Relaxed structures: Al2NP

Biaxial strain was applied to Al2NP in the (0001) plane. Positive strain is tensile. Indices refer to the conventional cell of the ordered crystal (P3m1). The atoms and the rest of the lattice relaxed, so that the only stress is the imposed one.

Al2NP (P3m1), -2% biaxial strain in the (0001) plane, relaxed in PBEsol (Quantum ESPRESSO):
{"group": "P3m1", "cell": {"a": 3.39, "c": 5.838}, "sites": [["Al", "1a", 0, 0, 0.5525], ["Al", "1c", "2/3", "1/3", 0.9627], ["N", "1a", 0, 0, 0.8779], ["P", "1c", "2/3", "1/3", 0.367]]}

Al2NP (P3m1), -1% biaxial strain in the (0001) plane, relaxed in PBEsol (Quantum ESPRESSO):
{"group": "P3m1", "cell": {"a": 3.425, "c": 5.808}, "sites": [["Al", "1a", 0, 0, 0.5514], ["Al", "1c", "2/3", "1/3", 0.9617], ["N", "1a", 0, 0, 0.8784], ["P", "1c", "2/3", "1/3", 0.3686]]}

Al2NP (P3m1), +1% biaxial strain in the (0001) plane, relaxed in PBEsol (Quantum ESPRESSO):
{"group": "P3m1", "cell": {"a": 3.494, "c": 5.736}, "sites": [["Al", "1a", 0, 0, 0.5481], ["Al", "1c", "2/3", "1/3", 0.9604], ["N", "1a", 0, 0, 0.8793], ["P", "1c", "2/3", "1/3", 0.3723]]}

Al2NP (P3m1), +2% biaxial strain in the (0001) plane, relaxed in PBEsol (Quantum ESPRESSO):
{"group": "P3m1", "cell": {"a": 3.529, "c": 5.706}, "sites": [["Al", "1a", 0, 0, 0.547], ["Al", "1c", "2/3", "1/3", 0.9594], ["N", "1a", 0, 0, 0.8797], ["P", "1c", "2/3", "1/3", 0.3739]]}

Al2NP (P3m1), +2% biaxial strain in the (0001) plane, other dimensions held, relaxed in PBEsol (Quantum ESPRESSO):
{"group": "P3m1", "cell": {"a": 3.529, "c": 5.765}, "sites": [["Al", "1a", 0, 0, 0.5474], ["Al", "1c", "2/3", "1/3", 0.9607], ["N", "1a", 0, 0, 0.8783], ["P", "1c", "2/3", "1/3", 0.3736]]}
